Ga3SeP2 (Immm)

Ga3SeP2 was built from Sc3SeS2 (Immm) by replacing S by P, then replacing Sc by Ga.

How was it computed?
Structure relaxed by PBEsol in a DFT program. Relaxed separately: the hybrid HSE06, the machine-learned potential PET-OMat-S and r2SCAN.

Computing times, on virtual CPUs of a shared AMD EPYC server
Method | k-points | One run
PBEsol | 9×9×9 | 42 s on 1 CPU
r2SCAN | 9×9×9 | 45 s on 1 CPU
HSE06 | 7×7×7 | 2 min on 4 CPUs
PET-OMat-S | n/a | under 1 s on 1 CPU
One run is the wall time to compute the 6-atom cell from scratch, at fixed geometry with those k-points, plus any analysis of its bands, orbitals and charges, which differs between methods.

The formation energy's elemental references include orthorhombic P. HSE06 tends to make a metal's bands too wide and its moments too large, so a GGA is often nearer to measurement. The density of states is a broadened average over interpolated bands, and can be 20% or more from the value at the Fermi level itself.

Where are the atoms?
The crystal is orthorhombic (Immm). Its primitive cell in extended XYZ format, in Å:
6
Lattice="-3.6653 0 0 0 5.1552 0 1.8326 -2.5776 -5.5385" pbc="T T T"
P 0 2.578 -3.743
P -1.833 0 -1.796
Ga 0 0 0
Ga -1.833 2.578 -2.015
Ga 0 0 -3.523
Se 0 2.578 0

What does the calculation predict?
Property | PBEsol | HSE06 | PET-OMat-S | r2SCAN
Formation energy (eV/atom) | −0.210 | −0.188 | −0.147 | −0.200
Volume per atom (Å³) | 17.44 | 17.70 | 18.20 | 17.75
Bulk modulus (GPa) | 91 | n/a | 74 | 91
Density of states at E_F (states/eV per atom) | 0.30 | 0.15 | n/a | 0.22
Shear modulus (GPa) | 52 | n/a | 40 | 57
Debye temperature from elasticity (K) | 389 | n/a | 343 | 408
Highest phonon at Γ (cm⁻¹) | 255 | n/a | 242 | 258

It has no band gap in PBEsol. It has none in HSE06 either.

What is known of its stability?
At 0 K, PBEsol finds no imaginary vibration at the zone centre, though PET-OMat-S finds it unstable, with imaginary vibration at the zone centre (down to 31i cm⁻¹).